Relaxed structures: SnSi3C4

In strained SnSi3C4, one Sn atom in 4 was replaced by Ga or Sb. All runs used one cell of 32 atoms, in which the atoms and the lattice normal to the strained plane relaxed.

Ga substituting for Sn in SnSi3C4 (P3m1), under -1.5% of biaxial strain in the (0001) plane (on the ordered crystal's own axes), 1 in 4, relaxed in PBEsol:
{"group": "P3m1", "cell": {"a": 6.295, "c": 10.541}, "sites": [["C", "1a", 0, 0, 0.5087], ["C", "1a", 0, 0, 0.9878], ["C", "1b", "1/3", "2/3", 0.7442], ["C", "1c", "2/3", "1/3", 0.275], ["C", "3d", 0.0005, 0.5003, 0.5071], ["C", "3d", 0.1588, 0.3177, 0.2717], ["C", "3d", 0.3329, 0.1665, 0.7451], ["C", "3d", 0.5001, 0.0002, 0.9797], ["Ga", "1a", 0, 0, 0.1846], ["Si", "1a", 0, 0, 0.6872], ["Si", "1b", "1/3", "2/3", 0.9235], ["Si", "1c", "2/3", "1/3", 0.4506], ["Si", "3d", 0.1655, 0.331, 0.448], ["Si", "3d", 0.3293, 0.1647, 0.9255], ["Si", "3d", 0.5, 0.0001, 0.6868], ["Sn", "3d", 0.002, 0.501, 0.1848]]}

Sb substituting for Sn in SnSi3C4 (P3m1), under -1.5% of biaxial strain in the (0001) plane (on the ordered crystal's own axes), 1 in 4, relaxed in PBEsol:
{"group": "P3m1", "cell": {"a": 6.295, "c": 10.613}, "sites": [["C", "1a", 0, 0, 0.508], ["C", "1a", 0, 0, 0.9792], ["C", "1b", "1/3", "2/3", 0.7438], ["C", "1c", "2/3", "1/3", 0.2757], ["C", "3d", 0.0003, 0.5001, 0.9784], ["C", "3d", 0.1666, 0.3332, 0.2762], ["C", "3d", 0.333, 0.1665, 0.7442], ["C", "3d", 0.5002, 0.0004, 0.508], ["Sb", "1a", 0, 0, 0.1903], ["Si", "1a", 0, 0, 0.6866], ["Si", "1b", "1/3", "2/3", 0.9218], ["Si", "1c", "2/3", "1/3", 0.45], ["Si", "3d", 0.167, 0.334, 0.452], ["Si", "3d", 0.3347, 0.1674, 0.9221], ["Si", "3d", 0.5001, 0.0003, 0.6862], ["Sn", "3d", 0.5007, 0.0015, 0.1838]]}
